Pb3Si3C2 (P3m1)

This crystal was built from Ge3Si3C2 (P3m1; itself made from Ge by substitution) by replacing Ge by Pb.

How was it computed?
Structure relaxed by PBEsol in the program VASP. Relaxed separately: the machine-learned potential PET-OMat-S.

Computing times, on virtual CPUs of a shared server
Method | k-points | One run
PBEsol (VASP) | 12×12×3 | not given
MS2 (GPAW) | 12×12×3 | 8.2 min on 2 CPUs
PET-OMat-S | n/a | under 1 s on 1 CPU
One run is the wall time to compute the 8-atom cell from scratch, at fixed geometry with those k-points, plus any analysis of its bands, orbitals and charges, which differs between methods.

The cell's proportions changed by 48% as it relaxed. A machine-learned potential finds that this structure, once disturbed, distorts and gains at least 82 meV per atom. The density of states is a broadened average over interpolated bands, and can be 20% or more from the value at the Fermi level itself. The formation energy's elemental references include diamond-cubic C.

What does the calculation predict?
Method | Formation energy (eV/atom) | Volume per atom (Å³) | Density of states at E_F (states/eV per atom)
PBEsol | 0.322 | 18.76 | 0.38
PET-OMat-S | 0.342 | 19.97 | n/a

It has no band gap in PBEsol, and the states at the Fermi level are mainly Pb p and Si p.

What is known of its stability?
At 0 K, PET-OMat-S finds it unstable, with imaginary vibration in a supercell of 32 atoms (down to 218i cm⁻¹). In PBEsol it is unstable against its elements.

Where are the atoms?
{"space_group": "P3m1 (No. 156)", "abc_angstrom": [3.17, 3.17, 17.249], "angles": [90, 90, 120], "sites": [["C", "1a", 0, 0, 0.3781], ["C", "1a", 0, 0, 0.8989], ["Si", "1b", 0.3333, 0.6667, 0.3509], ["Si", "1c", 0.6667, 0.3333, 0.8786], ["Si", "1b", 0.3333, 0.6667, 0.2093], ["Pb", "1a", 0, 0, 0.522], ["Pb", "1a", 0, 0, 0.0525], ["Pb", "1c", 0.6667, 0.3333, 0.7096]]}